Computed properties of Cd5SeTe4 (R3m)

The starting structure is that of Cd5STe4 (R3m), with S replaced by Se.

PBE: plane-wave DFT, gave the structure
HSE06: hybrid DFT, at the PBE geometry
SevenNet-0: machine-learned potential, relaxed for itself
r2SCAN: meta-GGA DFT, at the PBE geometry

Computing times, on virtual CPUs of a shared Intel Xeon (Granite Rapids) server
Method | k-points | One run
PBE | 6×6×6 | 2.7 min on 2 CPUs
r2SCAN | 6×6×6 | 5.3 min on 1 CPU
HSE06 | 4×4×4 | 4 min on 6 CPUs
SevenNet-0 | n/a | under 1 s on 1 CPU
One run is the wall time to compute the 10-atom cell from scratch, at fixed geometry with those k-points, plus any analysis of its bands, orbitals and charges, which differs between methods.

Spin-orbit coupling is left out of the properties listed below, though the crystal holds Te.

Trigonal, R3m (No. 160, hexagonal axes), with a = 4.624 Å, c = 56.547 Å
Se 3a (0, 0, 0.0505)
Cd 3a (0, 0, 0.0030), 3a (0, 0, 0.3970), 3a (0, 0, 0.7985), 3a (0, 0, 0.2000), 3a (0, 0, 0.6015)
Te 3a (0, 0, 0.4477), 3a (0, 0, 0.8491), 3a (0, 0, 0.2506), 3a (0, 0, 0.6521)

At 0 K, SevenNet-0 finds no imaginary vibration in a supercell of 40 atoms.

Property | Method and value
Band gap (eV) | PBE gives 0.34, HSE06 gives 1.15, r2SCAN gives 0.78
Formation energy (eV/atom) | PBE gives −0.484, SevenNet-0 gives −0.506
Volume per atom (Å³) | PBE gives 34.90, SevenNet-0 gives 35.12
Bulk modulus (GPa) | SevenNet-0 gives 35
Harmonic-mean electron mass (m_e) | r2SCAN gives 0.090
Harmonic-mean hole mass (m_e) | r2SCAN gives 0.21

In PBE the gap is direct; the valence edge is mainly Te p.

The measured band gap is 1.418 eV (Aly et al., 2020; one of 2 reports; on samples of about this composition whose sites are disordered), while HSE06 gives 1.15 eV.